Magnetic moments of K2NiAs2 (Cmcm)

The starting structure is Materials Project mp-9673.

VASP relaxed the atoms and the lattice in PBE, with PBE PAW potentials (K_sv, Ni_pv, As), a 520 eV cutoff, Gaussian smearing of 0.1 eV and 5×5×5 k-points along the computed cell's own vectors. The spins are collinear and spin–orbit coupling is left out, so no moment has an orbital part. An atom's moment is the part within a sphere round it, so the atoms' moments needn't add up to the cell's.

Computing times, on virtual CPUs of a shared Intel Xeon server
Method | k-points | Work | Runs | Total CPU time
PBE (VASP) | 5×5×5 | 1 cell of 10 atoms, relaxed | 7 | 7.4 h
A total includes any relaxation, mostly from another method's geometry, and further runs for band edges, spin states, other properties or references, whose cells and meshes can differ.

The PBE formation energy is against the pure elements, each relaxed by the same method, and has no fitted corrections. In a test on known compounds, such values lay typically 0.05 eV per atom from measured enthalpies, and over 0.18 in one case of ten. It doesn't show whether the crystal is stable against other compounds.

The crystal is orthorhombic (Cmcm). Its 10-atom cell in POSCAR format:
K2NiAs2
1.0
3.3181 -7.0306 0
3.3181 7.0306 0
0 0 5.7934
K Ni As
4 2 4
Direct
0.2079 0.7921 0.25
0.7921 0.2079 0.75
0.5888 0.4112 0.25
0.4112 0.5888 0.75
0 0 0.5
0 0 0
0.7143 0.9161 0.25
0.2857 0.0839 0.75
0.9161 0.7143 0.75
0.0839 0.2857 0.25

Spin moments in μB, in the same order of atoms:
PBE: 0.00 0.00 0.00 0.00 0.00 0.00 0.00 0.00 0.00 0.00

Net spin moment of the 10-atom cell: PBE gives 0.00 μB
Formation energy: PBE gives −0.426 eV/atom
Volume: PBE gives 27.03 Å³ per atom

In PBE the state given has no atom with a moment of 0.1 μB or more, and a gap at the computed k-points. Its spins started with sizes of 1.5 μB on Ni. The crystal was first relaxed from a start with parallel spins, and two other patterns of signs were then tried at that geometry. Both ended with much the same moments as the first. An order that wasn't tried may lie lower. The relaxation kept the symmetry of the atoms and their starting spins. Any distortions of under 0.02 Å were then averaged out.

The measured lattice constant a is 6.6065 Å (Crystallography Open Database entry 8104514, 1990), while PBE gives 6.636 Å. The measured lattice constant b is 13.867 Å (Crystallography Open Database entry 8104514, 1990), while PBE gives 14.061 Å. The measured lattice constant c is 5.7452 Å (Crystallography Open Database entry 8104514, 1990), while PBE gives 5.793 Å.